Relaxed structures: CoNi2

Films of CoNi2 with (0001) faces were cut to different thicknesses. Each has the bulk's composition, and bare surfaces. Indices refer to the conventional cell of the ordered crystal (P-3m1). On the cubic axes of the simpler crystal in which Co and Ni aren't told apart, (0001) is of the type {111}. The in-plane lattice was held at the bulk's, and all atoms relaxed.

The (0001) surface of CoNi2 (P-3m1), 6.0 Å film, spin-polarized, relaxed in WC (SIESTA):
3
Lattice="2.4484 0 0 -1.2242 2.1204 0 0 0 16.9779" pbc="T T F"
Ni 0 1.414 6.53
Co 0 0 8.489
Ni 1.224 0.707 10.448

The (0001) surface of CoNi2 (P-3m1), 12.0 Å film, spin-polarized, relaxed in WC (SIESTA):
6
Lattice="2.4484 0 0 -1.2242 2.1204 0 0 0 22.9838" pbc="T T F"
Ni 0 1.414 6.526
Co 0 0 8.483
Ni 1.224 0.707 10.479
Ni 0 1.414 12.505
Co 0 0 14.501
Ni 1.224 0.707 16.458

The (0001) surface of CoNi2 (P-3m1), 18.0 Å film, spin-polarized, relaxed in WC (SIESTA):
9
Lattice="2.4484 0 0 -1.2242 2.1204 0 0 0 28.9897" pbc="T T F"
Ni 0 1.414 6.522
Co 0 0 8.479
Ni 1.224 0.707 10.474
Ni 0 1.414 12.502
Co 0 0 14.495
Ni 1.224 0.707 16.488
Ni 0 1.414 18.516
Co 0 0 20.511
Ni 1.224 0.707 22.468
